Crystal record: Tb2Mn14Ga3C2 (P-1)

The starting structure is that of Ho2Fe14Ga3C2 (C2/m), with Ho replaced by Tb, and Fe replaced by Mn.

Method
VASP relaxed the atoms and the lattice in PBE, with PBE PAW potentials (C, Mn_pv, Ga_d, Tb_3), a 520 eV cutoff, Gaussian smearing of 0.1 eV and 4×4×4 k-points along the computed cell's own vectors. The spins are collinear and spin–orbit coupling is left out, so no moment has an orbital part. An atom's moment is the part within a sphere round it, so the atoms' moments needn't add up to the cell's. In a test, such moments on V to Ni lay typically 0.2 to 0.4 μB from measured ordered moments. In a test, a search of spin orders like the one below ended with antiparallel spins for three in four known antiferromagnets, and with parallel ones for seven in eight ferromagnets.

Computing times, on virtual CPUs of a shared Intel Xeon server
Method | k-points | Work | Runs | Total CPU time
PBE (VASP) | 4×4×4 | 1 cell of 21 atoms, relaxed | 10 | 49 h
A total includes any relaxation, mostly from another method's geometry, and further runs for band edges, spin states, other properties or references, whose cells and meshes can differ.

The relaxed crystal lies within 0.1 Å of the higher symmetry C2/m. In a test of crystals so near a higher symmetry, about one in twenty had stopped over 1 meV per atom short of its minimum. The 4f electrons of Tb are frozen in the core, as in Tb³⁺, so no computed moment includes theirs. By Hund's rules the free ion has 9 μB, from spin and orbit together, and a crystal's field can lower that. The PBE formation energy is against the pure elements, each relaxed by the same method, and has no fitted corrections. In a test on known compounds, such values lay typically 0.05 eV per atom from measured enthalpies, and over 0.18 in one case of ten. It doesn't show whether the crystal is stable against other compounds.

Structure
The crystal is triclinic (P-1). Its 21-atom cell in fractional coordinates:
a, b, c = 6.586, 6.507, 6.573 Å; α, β, γ = 96.86°, 97.57°, 82.14°
C 0 0.5 0.5
C 0.5 0 0.5
Mn 0.0867 0.0931 0.9111
Mn 0.9133 0.9069 0.0889
Mn 0.6557 0.6501 0.8351
Mn 0.16 0.6487 0.3515
Mn 0.6496 0.1647 0.3451
Mn 0.3443 0.3499 0.1649
Mn 0.84 0.3513 0.6485
Mn 0.3504 0.8353 0.6549
Mn 0.287 0.7119 0.0043
Mn 0.0068 0.2826 0.2868
Mn 0.717 0.0035 0.715
Mn 0.9932 0.7174 0.7132
Mn 0.283 0.9965 0.285
Mn 0.713 0.2881 0.9957
Ga 0 0 0.5
Ga 0.5 0 0
Ga 0 0.5 0
Tb 0.3419 0.3396 0.6642
Tb 0.6581 0.6604 0.3358

Spin moments in μB, without the 4f electrons of Tb, in the same order of atoms:
PBE: 0.00 0.00 2.49 −2.49 2.42 2.09 2.10 −2.42 −2.09 −2.09 2.39 −0.12 0.72 0.12 −0.72 −2.39 0.00 0.00 0.00 0.07 −0.07

Results
Property | Method and value
Net spin moment of the 21-atom cell, without the 4f electrons of Tb | PBE gives 0.00 μB
Formation energy | PBE gives −0.129 eV/atom
Volume | PBE gives 13.10 Å³ per atom

In PBE the state given has antiparallel spins that cancel, and no gap or one of under 0.1 eV. Its spins started with sizes of 4 μB on Mn. The crystal was first relaxed from a start with parallel spins, and two other patterns of signs were then tried at that geometry. The lower lay 9 meV per atom of Mn below the first state, so it was relaxed in its turn and is the one given. The first had antiparallel spins that don't cancel, with a net moment of 0.31 μB for this cell. So small a difference leaves the true order open. The relaxation kept the symmetry of the atoms and their starting spins. Any distortions of under 0.02 Å were then averaged out. The crystal started in the space group C2/m and ended in P-1. That change may belong to this one state at 0 K, and need not be seen in a sample.